Relaxed structures: Zr4NbC5

The amount of N in Zr4NbC5 was varied, by putting it in place of one C atom (site 1 of 3) in cells of 70, 40 and 10 atoms. In each cell the atoms and the lattice relaxed.

N substituting for C (site 1 of 3) in Zr4NbC5 (R-3m), 2.86% N, relaxed in r2SCAN:
{"group": "R3", "cell": {"a": 8.713, "c": 40.369}, "sites": [["C", "3a", 0, 0, 0.0715], ["C", "3a", 0, 0, 0.269], ["C", "3a", 0, 0, 0.6704], ["C", "3a", 0, 0, 0.8737], ["C", "9b", 0.0465, 0.238, 0.7383], ["C", "9b", 0.0473, 0.2371, 0.5402], ["C", "9b", 0.0477, 0.238, 0.9357], ["C", "9b", 0.0477, 0.2382, 0.337], ["C", "9b", 0.049, 0.2396, 0.1393], ["C", "9b", 0.1419, 0.7135, 0.8735], ["C", "9b", 0.1426, 0.7154, 0.4726], ["C", "9b", 0.1428, 0.7143, 0.2691], ["C", "9b", 0.1428, 0.7143, 0.6704], ["C", "9b", 0.1433, 0.714, 0.0717], ["N", "3a", 0, 0, 0.4727], ["Nb", "3a", 0, 0, 0.5713], ["Nb", "9b", 0.0477, 0.2377, 0.2381], ["Nb", "9b", 0.1422, 0.7131, 0.5715], ["Zr", "3a", 0, 0, 0.1728], ["Zr", "3a", 0, 0, 0.371], ["Zr", "3a", 0, 0, 0.7718], ["Zr", "3a", 0, 0, 0.9701], ["Zr", "9b", 0.0474, 0.2379, 0.0376], ["Zr", "9b", 0.0475, 0.2381, 0.8394], ["Zr", "9b", 0.0477, 0.2382, 0.6368], ["Zr", "9b", 0.0478, 0.2387, 0.4384], ["Zr", "9b", 0.1424, 0.7144, 0.1727], ["Zr", "9b", 0.1429, 0.7142, 0.7718], ["Zr", "9b", 0.143, 0.7143, 0.9702], ["Zr", "9b", 0.143, 0.7143, 0.3709]]}

N substituting for C (site 1 of 3) in Zr4NbC5 (R-3m), 2.86% N, relaxed in PBEsol:
{"group": "R3", "cell": {"a": 8.64, "c": 40.015}, "sites": [["C", "3a", 0, 0, 0.2419], ["C", "3a", 0, 0, 0.4451], ["C", "3a", 0, 0, 0.6429], ["C", "3a", 0, 0, 0.8405], ["C", "9b", 0.0467, 0.2381, 0.3097], ["C", "9b", 0.0474, 0.2373, 0.1116], ["C", "9b", 0.0476, 0.2381, 0.5072], ["C", "9b", 0.0477, 0.2382, 0.9084], ["C", "9b", 0.0487, 0.2394, 0.7107], ["C", "9b", 0.1421, 0.7136, 0.445], ["C", "9b", 0.1426, 0.7153, 0.044], ["C", "9b", 0.1428, 0.7142, 0.8405], ["C", "9b", 0.1428, 0.7143, 0.2418], ["C", "9b", 0.1433, 0.7141, 0.6431], ["N", "3a", 0, 0, 0.0441], ["Nb", "3a", 0, 0, 0.1428], ["Nb", "9b", 0.0476, 0.2377, 0.8095], ["Nb", "9b", 0.1424, 0.7135, 0.1429], ["Zr", "3a", 0, 0, 0.3432], ["Zr", "3a", 0, 0, 0.5415], ["Zr", "3a", 0, 0, 0.7443], ["Zr", "3a", 0, 0, 0.9424], ["Zr", "9b", 0.0474, 0.238, 0.609], ["Zr", "9b", 0.0476, 0.2382, 0.2081], ["Zr", "9b", 0.0477, 0.2381, 0.4109], ["Zr", "9b", 0.0477, 0.2382, 0.0099], ["Zr", "9b", 0.1427, 0.7143, 0.7441], ["Zr", "9b", 0.1429, 0.7143, 0.5416], ["Zr", "9b", 0.1429, 0.7143, 0.3433], ["Zr", "9b", 0.143, 0.7143, 0.9424]]}

N substituting for C (site 1 of 3) in Zr4NbC5 (R-3m), 5% N, relaxed in r2SCAN:
{"group": "R3m", "cell": {"a": 6.583, "c": 40.352}, "sites": [["C", "3a", 0, 0, 0.0991], ["C", "3a", 0, 0, 0.3018], ["C", "3a", 0, 0, 0.5006], ["C", "3a", 0, 0, 0.6976], ["C", "9b", 0.0002, 0.5001, 0.9012], ["C", "9b", 0.0004, 0.5002, 0.099], ["C", "9b", 0.0013, 0.5007, 0.5003], ["C", "9b", 0.1668, 0.3336, 0.031], ["C", "9b", 0.1673, 0.3346, 0.6353], ["N", "3a", 0, 0, 0.9012], ["Nb", "3a", 0, 0, 0.9999], ["Nb", "9b", 0.0007, 0.5003, 0], ["Zr", "3a", 0, 0, 0.2004], ["Zr", "3a", 0, 0, 0.3987], ["Zr", "3a", 0, 0, 0.6014], ["Zr", "3a", 0, 0, 0.7995], ["Zr", "9b", 0, 0.5, 0.7994], ["Zr", "9b", 0.0002, 0.5001, 0.3986], ["Zr", "9b", 0.0004, 0.5002, 0.2003], ["Zr", "9b", 0.167, 0.334, 0.9348]]}

N substituting for C (site 1 of 3) in Zr4NbC5 (R-3m), 5% N, relaxed in PBEsol:
{"group": "R3m", "cell": {"a": 6.527, "c": 40.012}, "sites": [["C", "3a", 0, 0, 0.0005], ["C", "3a", 0, 0, 0.1976], ["C", "3a", 0, 0, 0.599], ["C", "3a", 0, 0, 0.8019], ["C", "9b", 0.0002, 0.5001, 0.4012], ["C", "9b", 0.0003, 0.5001, 0.599], ["C", "9b", 0.0011, 0.5006, 0.0003], ["C", "9b", 0.1668, 0.3335, 0.531], ["C", "9b", 0.1672, 0.3344, 0.1354], ["N", "3a", 0, 0, 0.4012], ["Nb", "3a", 0, 0, 0.4999], ["Nb", "9b", 0.0008, 0.5004, 0.5], ["Zr", "3a", 0, 0, 0.1014], ["Zr", "3a", 0, 0, 0.2995], ["Zr", "3a", 0, 0, 0.7004], ["Zr", "3a", 0, 0, 0.8987], ["Zr", "9b", 0, 0.5, 0.7004], ["Zr", "9b", 0.0002, 0.5001, 0.8986], ["Zr", "9b", 0.1667, 0.3335, 0.6328], ["Zr", "9b", 0.1668, 0.3336, 0.4347]]}

N substituting for C (site 1 of 3) in Zr4NbC5 (R-3m), 20% N, relaxed in r2SCAN:
10
Lattice="1.6418 2.8437 0 1.6418 -2.8437 0 0 1.8958 -13.3724" pbc="T T T"
C 1.642 2.844 -12.138
Zr 1.642 0.948 -10.764
C 1.642 -0.948 -9.388
Zr 1.642 2.844 -8.052
C 1.642 0.948 -6.624
Zr 1.642 -0.948 -5.343
N 1.642 2.844 -3.967
Zr 1.642 0.948 -2.593
C 1.642 -0.948 -1.292
Nb 1.642 2.844 -0.016

N substituting for C (site 1 of 3) in Zr4NbC5 (R-3m), 20% N, relaxed in PBEsol:
10
Lattice="1.6283 2.8203 0 1.6283 -2.8203 0 0 1.8802 -13.2618" pbc="T T T"
C 1.628 2.82 -12.037
Zr 1.628 0.94 -10.673
C 1.628 -0.94 -9.313
Zr 1.628 2.82 -7.98
C 1.628 0.94 -6.577
Zr 1.628 -0.94 -5.291
N 1.628 2.82 -3.935
Zr 1.628 0.94 -2.58
C 1.628 -0.94 -1.274
Nb 1.628 2.82 -0.018
